Relaxed structures from a DFT study of Al on Hf's site in HfZrO4 (Cmmm)

They can include metastable forms and reference structures, such as a clean host or a free molecule. Learned potentials proposed many of the starting structures, and made any amorphous part.

A periodic cell (AlHf11O48Zr12, charge -1), relaxed in DD-RSH-CAM:
72
Lattice="6.855 -6.8707 0 -6.855 -6.8707 0 0 0 -9.7154" pbc="T T T"
Al 0.001 -13.732 -9.712
Hf 0.001 -6.871 -9.714
O 0.002 -12.453 -8.194
O 0.002 -1.292 -8.189
Zr 0.001 -10.377 -8.114
O -3.441 -8.983 -8.095
O 3.443 -8.983 -8.096
O 0.001 -8.209 -8.1
Zr -3.505 -6.873 -8.123
Zr 3.504 -6.872 -8.12
O 0.001 -5.538 -8.1
O -3.44 -4.762 -8.095
O 3.441 -4.761 -8.096
Zr 0.001 -3.356 -8.115
Hf -0.001 -13.738 -6.535
O -1.328 -10.332 -6.483
O 1.33 -10.332 -6.483
O -4.764 -6.872 -6.469
O -2.11 -6.872 -6.491
Hf 0 -6.869 -6.498
O 2.112 -6.872 -6.491
O 4.765 -6.872 -6.468
Hf -3.426 -3.437 -6.481
O -1.328 -3.412 -6.483
O 1.33 -3.412 -6.483
Hf 3.429 -3.437 -6.48
O 0.001 -12.422 -4.861
Zr 0.001 -10.327 -4.858
O -3.411 -8.983 -4.858
O 3.412 -8.983 -4.858
O 0.001 -8.206 -4.857
Zr -3.4 -6.873 -4.859
Zr 3.401 -6.872 -4.856
O 0.001 -5.54 -4.859
O -3.411 -4.761 -4.859
O 3.412 -4.762 -4.858
Zr 0.001 -3.418 -4.859
O 0.001 -1.323 -4.858
O -1.328 -10.334 -3.233
O 1.329 -10.334 -3.233
O -4.763 -6.87 -3.248
O -2.111 -6.872 -3.225
Hf 0.002 -6.873 -3.22
O 2.111 -6.872 -3.225
O 4.766 -6.87 -3.248
Hf -3.427 -3.438 -3.236
O -1.328 -3.414 -3.235
O 1.329 -3.414 -3.235
Hf 3.427 -3.438 -3.236
Hf 0.003 -0.004 -3.175
Zr 0 -10.379 -1.601
O -3.44 -8.984 -1.622
O 3.442 -8.983 -1.621
O 0.001 -8.21 -1.617
Zr -3.502 -6.873 -1.593
Zr 3.507 -6.872 -1.592
O 0 -5.537 -1.616
O -3.439 -4.761 -1.62
O 3.442 -4.762 -1.621
Zr 0.001 -3.364 -1.603
O 0 -12.456 -1.519
O -0.001 -1.293 -1.533
O -1.336 -10.294 -0.001
O 1.338 -10.294 -0.001
O -4.842 -6.871 0
O -2.133 -6.872 0
O 2.136 -6.873 -0.001
O 4.844 -6.872 -0.001
O 1.337 -3.45 -0.001
Hf -3.427 -3.437 0
O -1.336 -3.45 -0.001
Hf 3.428 -3.436 0

A periodic cell (AlHf11O48Zr12, net moment 1 μB), relaxed in DD-RSH-CAM:
72
Lattice="6.855 -6.8707 0 -6.855 -6.8707 0 0 0 -9.7154" pbc="T T T"
O -1.331 -10.295 -9.697
O 1.326 -10.294 -9.697
O -4.873 -6.864 -9.699
O 4.867 -6.864 -9.699
O -0.003 -12.477 -8.313
O -0.002 -1.29 -8.187
Zr -0.003 -10.141 -8.112
O -3.436 -8.983 -8.096
O 3.431 -8.983 -8.097
O -0.003 -8.152 -8.105
Zr -3.495 -6.876 -8.127
Zr 3.488 -6.876 -8.121
O -0.002 -5.521 -8.098
O -3.438 -4.765 -8.098
O 3.433 -4.766 -8.098
Zr -0.002 -3.366 -8.114
O -1.323 -10.34 -6.509
O 1.318 -10.34 -6.51
O -4.79 -6.856 -6.486
O -2.113 -6.863 -6.488
O 2.107 -6.864 -6.488
O 4.786 -6.856 -6.485
Hf -0.003 -6.823 -6.473
Hf -3.427 -3.445 -6.483
O -1.327 -3.411 -6.477
O 1.323 -3.411 -6.477
Hf 3.421 -3.445 -6.483
Hf -0.003 -0.145 -6.432
O -0.002 -12.451 -4.868
Zr -0.002 -10.355 -4.867
O -3.414 -8.98 -4.869
O 3.409 -8.98 -4.868
O -0.002 -8.215 -4.879
Zr -3.401 -6.87 -4.854
Zr 3.396 -6.871 -4.854
O -3.42 -4.762 -4.857
O 3.415 -4.762 -4.857
O -0.003 -5.554 -4.84
Zr -0.003 -3.472 -4.845
O -0.002 -1.353 -4.839
Hf -0.002 -13.724 -3.16
Hf -3.426 -10.3 -3.239
O -1.323 -10.337 -3.238
O 1.318 -10.337 -3.238
Hf 3.421 -10.3 -3.238
O -4.772 -6.88 -3.247
O -2.117 -6.885 -3.226
Hf -0.002 -6.934 -3.216
O 2.111 -6.884 -3.227
O 4.767 -6.88 -3.249
O -1.335 -3.419 -3.238
O 1.329 -3.417 -3.237
Zr -0.002 -10.395 -1.6
O -3.446 -8.981 -1.615
O 3.442 -8.981 -1.615
O -0.003 -8.212 -1.594
Zr -3.507 -6.87 -1.597
Zr 3.504 -6.87 -1.598
O -0.002 -5.54 -1.644
O -3.455 -4.762 -1.625
O 3.45 -4.761 -1.625
Zr -0.003 -3.382 -1.617
O -0.003 -12.469 -1.535
O -0.003 -1.307 -1.534
Al -0.004 -0.101 -0.068
O -2.135 -6.858 -0.005
O 2.132 -6.858 -0.005
Hf -0.002 -6.799 -0.032
O -1.334 -3.458 -0.006
O 1.329 -3.458 -0.007
Hf -3.425 -3.444 -0.002
Hf 3.42 -3.443 -0.001

A periodic cell (AlHf11O48Zr12, charge +3), relaxed in DD-RSH-CAM:
72
Lattice="6.855 -6.8707 0 -6.855 -6.8707 0 0 0 -9.7154" pbc="T T T"
O -1.304 -10.325 -9.681
O -2.174 -6.873 -9.699
O -1.304 -3.412 -9.681
O -5.841 -6.848 -8.807
O 0.173 -1.058 -8.408
O 0.26 -12.634 -8.304
Zr 0.067 -10.137 -8.121
O 3.408 -8.977 -8.104
O -3.457 -8.935 -8.125
O -0.006 -8.169 -8.096
Zr 3.401 -6.87 -8.116
O -0.008 -5.577 -8.101
O -3.458 -4.805 -8.123
O 3.405 -4.763 -8.105
Zr 0.064 -3.612 -8.124
Zr -3.262 -6.871 -7.95
O -1.292 -10.382 -6.538
Hf -3.41 -10.311 -6.489
O 1.335 -10.329 -6.492
O -4.756 -6.883 -6.459
O 2.131 -6.872 -6.473
O 4.821 -6.867 -6.533
Hf -3.411 -3.43 -6.488
O -1.293 -3.365 -6.54
O 1.334 -3.4 -6.502
O -2.062 -6.872 -6.438
Hf 0.086 -6.866 -6.432
Hf -0.003 -13.73 -6.308
Zr -0.005 -10.286 -4.857
O -3.401 -8.971 -4.874
O 3.438 -8.982 -4.869
O 0.03 -8.203 -4.87
Zr -3.504 -6.872 -4.854
Zr 3.505 -6.872 -4.865
O 0.033 -5.539 -4.871
O -3.407 -4.773 -4.877
O 3.435 -4.76 -4.873
Zr -0.007 -3.449 -4.865
O 0.022 -12.433 -4.831
O 0.023 -1.308 -4.832
O -2.036 -6.873 -3.315
O 2.126 -6.871 -3.283
Hf 3.422 -3.434 -3.251
O 1.319 -10.355 -3.237
O -1.326 -10.321 -3.244
Hf -6.823 -6.874 -3.162
O -4.717 -6.87 -3.186
Hf 0.082 -6.874 -3.25
O 4.782 -6.867 -3.231
Hf -3.432 -3.439 -3.25
O -1.325 -3.435 -3.25
O 1.319 -3.398 -3.241
Zr -3.18 -6.871 -1.777
Zr 3.388 -6.871 -1.65
Zr -0.009 -10.365 -1.617
O 3.432 -8.986 -1.638
O -3.436 -8.932 -1.601
O -0.037 -8.2 -1.635
O -0.039 -5.554 -1.631
O -3.433 -4.809 -1.599
O 3.428 -4.755 -1.635
Zr -0.009 -3.405 -1.625
O -0.053 -12.486 -1.512
O -0.057 -1.291 -1.545
Al 6.394 -6.914 -0.336
Hf 0.007 -6.882 -0.062
Hf -3.407 -10.315 -0.012
O 1.34 -10.269 -0.022
O 2.066 -6.872 -0.016
O 4.705 -6.867 -0.022
O 1.34 -3.466 -0.02
Hf -3.405 -3.424 -0.012
